Trigonal Cd4NiO5 from first principles

The starting structure is that of Mg4FeO5 (C2/m), with Fe replaced by Ni, and Mg replaced by Cd.

VASP relaxed the atoms and the lattice in PBE+U, with PBE PAW potentials (O, Ni_pv, Cd), a 520 eV cutoff, Gaussian smearing of 0.05 eV, U = 6.2 eV on Ni d and 8×8×8 k-points along the computed cell's own vectors. r2SCAN was run once at that geometry, with no U, from the same starting spins. The spins are collinear and spin–orbit coupling is left out, so no moment has an orbital part. An atom's moment is the part within a sphere round it, so the atoms' moments needn't add up to the cell's. In a test, such moments on V to Ni lay typically 0.2 to 0.4 μB from measured ordered moments. In a test, a search of spin orders like the one below ended with antiparallel spins for three in four known antiferromagnets, and with parallel ones for seven in eight ferromagnets.

Computing times, on virtual CPUs of a shared server
Method | k-points | Work | Runs | Total CPU time
PBE+U (VASP) | 8×8×8 | 1 cell of 10 atoms, relaxed | 7 | 8 h
r2SCAN (VASP) | 8×8×8 | 1 cell of 10 atoms, fixed geometry | 1 | 32 min
A total includes any relaxation, mostly from another method's geometry, and further runs for band edges, spin states, other properties or references, whose cells and meshes can differ.

In a metal, r2SCAN tends to overstate moments. The PBE+U formation energy is against the pure elements, each relaxed by the same method but with no U on Ni. It includes the fitted corrections of Wang et al. (2021) that the Materials Project uses: −0.687 eV for each O and −2.541 eV for each Ni. In a test on known compounds, such values lay typically 0.05 eV per atom from measured enthalpies, and over 0.18 in one case of ten. It doesn't show whether the crystal is stable against other compounds.

The crystal is trigonal (R-3m). Its 10-atom cell in fractional coordinates:
a, b, c = 3.292, 3.292, 13.719 Å; α, β, γ = 96.89°, 96.89°, 60°
O 0 0 0.5
O 0.1937 0.1937 0.0812
O 0.8063 0.8063 0.9188
O 0.5971 0.5971 0.2914
O 0.4029 0.4029 0.7086
Ni 0.5 0.5 0
Cd 0.1041 0.1041 0.8124
Cd 0.8959 0.8959 0.1876
Cd 0.7014 0.7014 0.6042
Cd 0.2986 0.2986 0.3958

Spin moments in μB, in the same order of atoms:
PBE+U: 0.00 0.07 0.07 0.00 0.00 1.78 0.01 0.01 0.00 0.00
r2SCAN: 0.00 0.13 0.13 0.01 0.01 1.65 0.01 0.01 0.00 0.00

Property | Method and value
Net spin moment of the 10-atom cell | PBE+U gives 1.99 μB, r2SCAN gives 1.99 μB
Formation energy | PBE+U gives −1.296 eV/atom
Volume | PBE+U gives 12.75 Å³ per atom

In PBE+U the state given has parallel spins, and no gap or one of under 0.1 eV. Its spins started with sizes of 3 μB on Ni. The crystal was first relaxed from a start with parallel spins, and two other patterns of signs were then tried at that geometry. The first state is the one given. The nearest other had antiparallel spins that cancel, and lay within 1 meV per atom of Ni of it, above or below. So small a difference leaves the true order open. The relaxation kept the symmetry of the atoms and their starting spins. Any distortions of under 0.02 Å were then averaged out. The crystal started in the space group C2/m and ended in R-3m.